Relaxed structures: TiAl2

The amount of Mg in TiAl2 was varied, by putting it in place of one Ti atom in cells of 60, 24 and 12 atoms. In each cell the atoms and the lattice relaxed.

TiAl2 (I41/amd), relaxed in rVV10 (VASP):
{"group": "I4_1/amd", "origin": 2, "cell": {"a": 3.96, "c": 24.293}, "sites": [["Al", "8e", 0, 0.25, 0.1251], ["Al", "8e", 0, 0.25, 0.2887], ["Ti", "8e", 0, 0.25, 0.7971]]}

TiAl2 (I41/amd), relaxed in revTPSS (VASP):
{"group": "I4_1/amd", "origin": 2, "cell": {"a": 3.938, "c": 24.134}, "sites": [["Al", "8e", 0, 0.25, 0.1251], ["Al", "8e", 0, 0.25, 0.2887], ["Ti", "8e", 0, 0.25, 0.797]]}

Mg substituting for Ti in TiAl2 (I41/amd), 5% Mg, relaxed in r2SCAN (our DFT code):
60
Lattice="-3.9612 7.9071 0 7.9224 3.9535 0 5.9418 -1.9768 -12.0957" pbc="T T T"
Al 7.924 1.976 -12.092
Al 11.869 1.975 -12.068
Al 9.906 3.95 -12.084
Al 5.939 3.957 -12.084
Al 3.976 5.932 -12.068
Al 7.921 5.931 -12.092
Ti 5.936 1.992 -10.198
Ti 9.879 1.967 -10.197
Ti 1.981 5.93 -10.228
Ti 5.966 5.94 -10.197
Ti 9.908 5.915 -10.198
Al 7.916 -0.007 -10.008
Al 11.884 3.947 -10.006
Al 3.961 3.96 -10.006
Al 7.922 3.954 -9.996
Al 7.928 7.914 -10.008
Al 3.961 1.977 -8.131
Al 7.921 1.974 -8.13
Al 3.961 5.929 -8.141
Al 7.924 5.933 -8.13
Al 7.922 9.885 -8.141
Ti 5.942 -0.002 -7.937
Ti 1.98 3.956 -7.937
Ti 5.946 3.954 -7.927
Ti 9.899 3.953 -7.927
Ti 5.942 7.907 -7.933
Al 3.966 0 -6.052
Al 1.99 1.976 -6.051
Al 5.932 1.978 -6.051
Al 3.956 3.954 -6.052
Al 5.935 5.932 -6.051
Al 3.959 7.906 -6.052
Al 7.925 7.908 -6.052
Al 5.949 9.882 -6.051
Al 7.922 3.954 -6.034
Al 1.981 5.93 -6.048
Ti 1.991 -0.002 -4.172
Ti 1.986 3.945 -4.157
Ti 5.932 3.956 -4.172
Ti 1.975 7.916 -4.157
Ti 5.942 7.907 -4.151
Al 3.961 1.977 -3.956
Al 0.003 5.928 -3.958
Al 3.958 5.933 -3.958
Al 7.925 5.969 -3.989
Al 3.959 9.846 -3.989
Al 2.009 2.005 -2.082
Al -1.966 5.897 -2.081
Al 1.981 5.93 -2.085
Al 5.927 5.964 -2.081
Al 1.952 9.856 -2.082
Mg 7.922 3.954 -2.01
Ti 0.015 3.967 -1.878
Ti 3.977 3.971 -1.886
Ti -0.016 7.889 -1.886
Ti 3.946 7.894 -1.878
Al -0.001 1.984 0
Al 3.961 1.977 -0.003
Al -1.981 3.954 -0.001
Al 3.962 9.877 0

Mg substituting for Ti in TiAl2 (I41/amd), 5% Mg, relaxed in PBEsol (our DFT code):
60
Lattice="-3.9468 7.8779 0 7.8933 3.9389 0 5.92 -1.9695 -12.076" pbc="T T T"
Al 3.947 1.969 -12.072
Al 7.895 1.969 -12.068
Al 5.917 3.942 -12.067
Al 9.87 3.936 -12.067
Al 7.891 5.908 -12.068
Al 11.826 1.968 -12.045
Al 3.961 5.91 -12.045
Ti 5.915 1.986 -10.181
Ti 9.843 1.96 -10.179
Ti 1.973 5.908 -10.21
Ti 5.944 5.918 -10.179
Ti 9.872 5.892 -10.181
Al 7.888 -0.006 -9.986
Al 3.946 3.945 -9.984
Al 7.893 3.939 -9.974
Al 11.841 3.933 -9.984
Al 7.899 7.884 -9.986
Al 3.947 1.969 -8.122
Al 7.892 1.966 -8.12
Al 3.947 5.907 -8.131
Al 7.895 5.911 -8.12
Al 7.893 9.849 -8.131
Ti 5.92 -0.003 -7.923
Ti 1.973 3.942 -7.923
Ti 5.924 3.939 -7.912
Ti 9.863 3.938 -7.912
Ti 5.92 7.878 -7.92
Al 3.951 0 -6.045
Al 1.983 1.969 -6.04
Al 5.91 1.97 -6.04
Al 3.942 3.939 -6.045
Al 7.893 3.939 -6.025
Al 1.973 5.908 -6.035
Al 5.913 5.91 -6.039
Al 3.944 7.876 -6.046
Al 7.896 7.88 -6.046
Al 5.927 9.845 -6.039
Ti 1.985 -0.002 -4.167
Ti 1.979 3.931 -4.151
Ti 5.908 3.941 -4.167
Ti 1.967 7.886 -4.151
Ti 5.92 7.878 -4.146
Al 7.896 5.952 -3.983
Al 3.944 9.803 -3.983
Al 3.947 1.969 -3.947
Al 0.004 5.906 -3.948
Al 3.943 5.911 -3.948
Al 2.004 2 -2.083
Al -1.957 5.872 -2.082
Al 1.973 5.908 -2.084
Al 5.904 5.945 -2.082
Al 1.943 9.817 -2.083
Mg 7.893 3.939 -2.022
Ti 0.016 3.952 -1.873
Ti 3.962 3.957 -1.881
Ti -0.015 7.86 -1.881
Ti 3.931 7.865 -1.873
Al -0.001 1.977 -0.002
Al 3.947 1.969 -0.005
Al 3.947 9.84 -0.002

Mg substituting for Ti in TiAl2 (I41/amd), 5% Mg, relaxed in HISS (our DFT code):
60
Lattice="-3.9518 7.887 0 7.9037 3.9435 0 5.9277 -1.9717 -12.0088" pbc="T T T"
Al 5.927 0.01 -11.999
Al 11.833 1.971 -11.975
Al 5.924 3.946 -11.989
Al 9.883 3.941 -11.989
Al 3.975 5.916 -11.975
Al 5.928 7.887 -12.002
Al 9.881 7.877 -11.999
Ti 1.976 5.915 -10.162
Ti 5.923 1.99 -10.113
Ti 9.851 1.963 -10.113
Ti 5.956 5.924 -10.113
Ti 9.884 5.897 -10.113
Al 7.898 -0.007 -9.93
Al 3.952 3.95 -9.928
Al 7.904 3.943 -9.918
Al 11.856 3.937 -9.928
Al 7.909 7.894 -9.93
Al 3.952 1.972 -8.076
Al 7.903 1.968 -8.076
Al 3.95 5.914 -8.092
Al 7.905 5.919 -8.076
Al 7.905 9.86 -8.092
Ti 5.928 0.002 -7.888
Ti 1.976 3.941 -7.888
Ti 5.932 3.945 -7.878
Ti 9.876 3.942 -7.878
Ti 5.928 7.887 -7.885
Al 3.959 -0.001 -6.004
Al 1.986 1.97 -6.014
Al 5.917 1.974 -6.014
Al 3.945 3.945 -6.004
Al 7.904 3.943 -5.98
Al 1.976 5.915 -6.017
Al 5.92 5.917 -6.016
Al 3.948 7.886 -6.005
Al 7.907 7.888 -6.005
Al 5.935 9.857 -6.016
Ti 1.99 -0.003 -4.138
Ti 1.982 3.937 -4.119
Ti 5.914 3.947 -4.138
Ti 1.97 7.894 -4.119
Ti 5.928 7.887 -4.115
Al 7.907 5.954 -3.956
Al 3.948 9.82 -3.956
Al 3.952 1.972 -3.924
Al 0.004 5.911 -3.927
Al 3.948 5.919 -3.927
Al 2.01 2.004 -2.074
Al -1.958 5.876 -2.073
Al 1.976 5.915 -2.077
Al 5.91 5.954 -2.073
Al 1.942 9.826 -2.074
Mg 7.904 3.943 -1.996
Ti 0.018 3.954 -1.871
Ti 3.98 3.964 -1.883
Ti -0.028 7.866 -1.883
Ti 3.934 7.877 -1.871
Al 1.98 3.942 -0.002
Al 1.972 7.889 -0.002
Al 5.928 7.887 -0.008

Mg substituting for Ti in TiAl2 (I41/amd), 5% Mg, relaxed in HSE06 (our DFT code):
60
Lattice="-3.9608 7.906 0 7.9216 3.9531 0 5.9412 -1.9765 -12.0759" pbc="T T T"
Al 5.94 0.009 -12.073
Al 7.925 1.975 -12.073
Al 5.937 3.956 -12.061
Al 9.906 3.95 -12.061
Al 7.918 5.931 -12.073
Al 9.903 7.898 -12.073
Al 11.863 1.975 -12.039
Al 3.98 5.931 -12.039
Ti 5.936 1.994 -10.176
Ti 9.873 1.967 -10.175
Ti 1.98 5.93 -10.223
Ti 5.97 5.939 -10.175
Ti 9.907 5.912 -10.176
Al 7.917 -0.007 -9.984
Al 11.882 3.947 -9.982
Al 3.961 3.96 -9.982
Al 7.922 3.953 -9.971
Al 7.927 7.913 -9.984
Al 3.961 1.977 -8.123
Al 7.921 1.973 -8.122
Al 3.96 5.928 -8.137
Al 7.922 5.933 -8.122
Al 7.923 9.885 -8.137
Ti 5.942 0 -7.926
Ti 1.98 3.953 -7.926
Ti 5.946 3.954 -7.915
Ti 9.897 3.952 -7.915
Ti 5.941 7.906 -7.922
Al 3.967 0 -6.042
Al 1.991 1.975 -6.043
Al 5.931 1.978 -6.043
Al 3.955 3.953 -6.042
Al 7.922 3.953 -6.019
Al 1.98 5.93 -6.043
Al 5.933 5.931 -6.044
Al 3.957 7.906 -6.042
Al 7.925 7.907 -6.042
Al 5.95 9.881 -6.044
Ti 1.993 -0.003 -4.165
Ti 5.928 3.956 -4.165
Ti 1.987 3.945 -4.148
Ti 1.974 7.914 -4.148
Ti 5.941 7.906 -4.143
Al 7.925 5.971 -3.979
Al 3.958 9.842 -3.979
Al 3.961 1.977 -3.945
Al 0.004 5.925 -3.946
Al 3.957 5.934 -3.946
Al 2.014 2.009 -2.087
Al -1.964 5.89 -2.085
Al 1.98 5.93 -2.089
Al 5.924 5.969 -2.085
Al 1.947 9.85 -2.087
Mg 7.922 3.953 -2.013
Ti 0.018 3.964 -1.875
Ti 3.987 3.973 -1.887
Ti -0.026 7.886 -1.887
Ti 3.943 7.895 -1.875
Al 3.961 1.977 0.001
Al -1.98 3.953 -0.002

Mg substituting for Ti in TiAl2 (I41/amd), 12.5% Mg, relaxed in r2SCAN (our DFT code):
24
Lattice="-3.9755 3.9544 0 -3.9752 -3.9541 0 1.9876 1.977 12.1411" pbc="T T T"
Al -3.975 -1.964 0.015
Al -5.934 0.003 0.042
Al -2.017 -0.003 0.042
Al -3.976 1.965 0.015
Ti 0 0 1.86
Ti -3.975 0 1.959
Al -1.988 -1.977 2.109
Al -1.988 1.977 2.105
Al -5.975 -0.003 3.978
Al -1.976 0.003 3.978
Ti -3.963 -1.968 4.183
Ti -3.987 1.968 4.183
Al -1.988 1.977 6.045
Al -1.988 -1.977 6.089
Al -3.975 0 6.065
Al 0 0 6.059
Ti -3.955 1.977 7.962
Ti -0.021 1.978 7.962
Al -1.988 0.031 8.131
Al -1.988 3.923 8.131
Mg -1.988 -1.977 10.138
Al -3.975 0 10.054
Al 0 0 10.054
Ti -1.988 1.977 10.25

Mg substituting for Ti in TiAl2 (I41/amd), 12.5% Mg, relaxed in PBEsol (our DFT code):
24
Lattice="-3.963 3.9421 0 -3.9627 -3.9418 0 1.9814 1.9709 12.121" pbc="T T T"
Al -3.963 -1.959 0.016
Al -5.916 0.002 0.048
Al -2.01 -0.002 0.048
Al -3.963 1.959 0.016
Ti 0 0 1.859
Ti -3.963 0 1.96
Al -1.981 -1.971 2.113
Al -1.981 1.971 2.109
Al -5.958 -0.003 3.969
Al -1.968 0.004 3.969
Ti -3.95 -1.96 4.178
Ti -3.976 1.96 4.178
Al 0 0 6.05
Al -1.981 1.971 6.031
Al -1.981 -1.971 6.077
Al -3.963 0 6.057
Ti -3.943 1.97 7.945
Ti -0.02 1.972 7.945
Al -1.981 0.038 8.116
Al -1.982 3.904 8.116
Al -3.963 0 10.033
Al 0 0 10.032
Mg -1.981 -1.971 10.107
Ti -1.981 1.971 10.238

Mg substituting for Ti in TiAl2 (I41/amd), 12.5% Mg, relaxed in HISS (our DFT code):
24
Lattice="-3.967 3.941 0 -3.9668 -3.9408 0 1.9834 1.9704 12.0732" pbc="T T T"
Al -3.966 -1.954 0.025
Al -5.912 0.004 0.048
Al -2.022 -0.004 0.048
Al -3.967 1.954 0.025
Ti 0 0 1.846
Ti -3.967 0 1.966
Al -1.983 -1.97 2.106
Al -1.983 1.97 2.099
Al -5.963 -0.002 3.949
Al -1.971 0.003 3.949
Ti -3.957 -1.961 4.153
Ti -3.977 1.962 4.153
Al -3.967 0 6.021
Al 0 0 6.015
Al -1.983 1.971 6.012
Al -1.983 -1.97 6.064
Ti -3.939 1.971 7.922
Ti -0.028 1.97 7.922
Al -1.984 0.028 8.089
Al -1.983 3.913 8.089
Al -3.967 0 9.985
Al 0 0 9.984
Mg -1.983 -1.97 10.076
Ti -1.983 1.97 10.186

Mg substituting for Ti in TiAl2 (I41/amd), 12.5% Mg, relaxed in HSE06 (our DFT code):
24
Lattice="-3.9754 3.9527 0 -3.9752 -3.9525 0 1.9876 1.9762 12.1369" pbc="T T T"
Al -3.975 -1.961 0.019
Al -3.975 1.961 0.019
Al -5.928 0.004 0.052
Al -2.023 -0.004 0.052
Ti 0 0 1.849
Ti -3.975 0 1.971
Al -1.988 -1.976 2.12
Al -1.988 1.976 2.114
Al -5.977 -0.003 3.969
Al -1.974 0.003 3.969
Ti -3.963 -1.965 4.181
Ti -3.987 1.965 4.181
Al -1.988 1.976 6.04
Al -1.988 -1.976 6.092
Al -3.975 0 6.06
Al 0 0 6.053
Ti -3.95 1.977 7.96
Ti -0.025 1.976 7.96
Al -1.988 0.03 8.132
Al -1.987 3.922 8.132
Al -3.975 0 10.037
Al 0 0 10.036
Mg -1.988 -1.976 10.126
Ti -1.988 1.976 10.245

Mg substituting for Ti in TiAl2 (I41/amd), 25% Mg, relaxed in r2SCAN (our DFT code):
12
Lattice="-3.9928 0 0 0 3.938 0 1.9964 -1.969 -12.2921" pbc="T T T"
Al -1.996 0 -12.256
Al 0 1.969 -12.199
Ti -1.996 1.969 -10.323
Al 0 0 -10.121
Al 0 1.969 -8.258
Ti -1.996 0 -8.047
Al 0 0 -6.163
Al -1.996 1.969 -6.164
Ti -1.996 0 -4.254
Al 0 1.969 -4.124
Al -1.996 1.969 -2.096
Mg 0 0 -2.04

Mg substituting for Ti in TiAl2 (I41/amd), 25% Mg, relaxed in PBEsol (our DFT code):
12
Lattice="-3.9792 0 0 0 3.9274 0 1.9896 -1.9637 -12.2935" pbc="T T T"
Al -1.99 0 -12.252
Al 0 1.964 -12.185
Ti -1.99 1.964 -10.315
Al 0 0 -10.111
Al 0 1.964 -8.26
Ti -1.99 0 -8.045
Al 0 0 -6.168
Al -1.99 1.964 -6.165
Ti -1.99 0 -4.262
Al 0 1.964 -4.131
Mg 0 0 -2.053
Al -1.99 1.964 -2.106

Mg substituting for Ti in TiAl2 (I41/amd), 25% Mg, relaxed in rVV10 (VASP):
12
Lattice="-4.002 0 0 0 3.9492 0 2.001 -1.9746 -12.3707" pbc="T T T"
Al -2.001 0 -12.341
Al 0 1.975 -12.277
Ti -2.001 1.975 -10.387
Al 0 0 -10.18
Al 0 1.975 -8.309
Ti -2.001 0 -8.093
Al 0 0 -6.203
Al -2.001 1.975 -6.2
Ti -2.001 0 -4.279
Al 0 1.975 -4.152
Mg 0 0 -2.063
Al -2.001 1.975 -2.11

Mg substituting for Ti in TiAl2 (I41/amd), 25% Mg, relaxed in revTPSS (VASP):
12
Lattice="-3.9825 0 0 0 3.9286 0 1.9912 -1.9643 -12.2967" pbc="T T T"
Al -1.991 0 -12.259
Al 0 1.964 -12.197
Ti -1.991 1.964 -10.319
Al 0 0 -10.121
Al 0 1.964 -8.259
Ti -1.991 0 -8.05
Al 0 0 -6.168
Al -1.991 1.964 -6.166
Ti -1.991 0 -4.256
Al 0 1.964 -4.131
Al -1.991 1.964 -2.101
Mg 0 0 -2.049

Mg substituting for Ti in TiAl2 (I41/amd), 25% Mg, relaxed in HISS (our DFT code):
12
Lattice="-3.9894 0 0 0 3.9223 0 1.9947 -1.9612 -12.2456" pbc="T T T"
Al -1.995 0 -12.199
Al 0 1.961 -12.127
Ti -1.995 1.961 -10.272
Al 0 0 -10.069
Al 0 1.961 -8.234
Ti -1.995 0 -8.021
Al -1.995 1.961 -6.151
Al 0 0 -6.142
Ti -1.995 0 -4.247
Al 0 1.961 -4.114
Al -1.995 1.961 -2.104
Mg 0 0 -2.04

Mg substituting for Ti in TiAl2 (I41/amd), 25% Mg, relaxed in HSE06 (our DFT code):
12
Lattice="-3.9958 0 0 0 3.9348 0 1.9979 -1.9674 -12.309" pbc="T T T"
Al -1.998 0 -12.268
Al 0 1.967 -12.19
Ti -1.998 1.967 -10.332
Al 0 0 -10.118
Al 0 1.967 -8.277
Ti -1.998 0 -8.057
Al 0 0 -6.174
Al -1.998 1.967 -6.177
Ti -1.998 0 -4.268
Al 0 1.967 -4.134
Mg 0 0 -2.054
Al -1.998 1.967 -2.115
